Relaxed structures: SnPt2SSe5

Sheets with different numbers of (001) layers were taken from layered SnPt2SSe5, stacked as in the bulk. Indices refer to the conventional cell of the ordered crystal (Cm). Each sheet stands free in vacuum, and its atoms and in-plane lattice relaxed.

SnPt2SSe5 (Cm), relaxed in PBE+D3(BJ) (GPAW):
{"group": "Cm", "cell": {"a": 19.513, "b": 3.765, "c": 5.209, "beta": 90.37}, "sites": [["Pt", "2a", 0.1698, 0.5, 0.9865], ["Pt", "2a", 0.33, 0, 0.0126], ["S", "2a", 0.2244, 0, 0.7705], ["Se", "2a", 0.0636, 0.5, 0.701], ["Se", "2a", 0.1212, 0, 0.2489], ["Se", "2a", 0.2757, 0.5, 0.2634], ["Se", "2a", 0.3773, 0.5, 0.7427], ["Se", "2a", 0.4378, 0, 0.2837], ["Sn", "2a", 0.0002, 0, 0.9906]]}

A sheet of SnPt2SSe5 (Cm), 1 layer, relaxed in PBE+D3(BJ) (GPAW):
9
Lattice="9.776 -0.0059 0 -0.7037 3.6478 0 0 0 16.0413" pbc="T T F"
Se 8.245 1.591 6.499
Se 2.234 0.431 6.601
Se 4.883 2.834 6.594
Pt 6.232 1.202 7.956
Pt 2.837 2.439 7.983
Sn 9.069 3.641 8.059
S 4.201 0.81 9.165
Se 6.768 3.197 9.407
Se 0.893 2.064 9.556

A sheet of SnPt2SSe5 (Cm), 2 layers, relaxed in PBE+D3(BJ) (GPAW):
18
Lattice="9.8335 -0.0041 0 -0.7071 3.6656 0 0 0 21.2641" pbc="T T F"
Se 8.278 1.597 6.404
Se 2.262 0.436 6.543
Se 4.905 2.847 6.507
Pt 6.267 1.209 7.865
Pt 2.864 2.453 7.922
Sn 9.115 3.659 7.942
S 4.241 0.818 9.079
Se 6.815 3.216 9.291
Se 0.874 2.07 9.446
Se 8.349 1.611 11.809
Se 4.907 2.848 11.909
Se 2.3 0.444 11.958
Pt 6.295 1.214 13.226
Pt 2.888 2.458 13.327
Sn 0.044 0.008 13.383
S 4.282 0.826 14.485
Se 6.838 3.22 14.669
Se 0.92 2.079 14.881
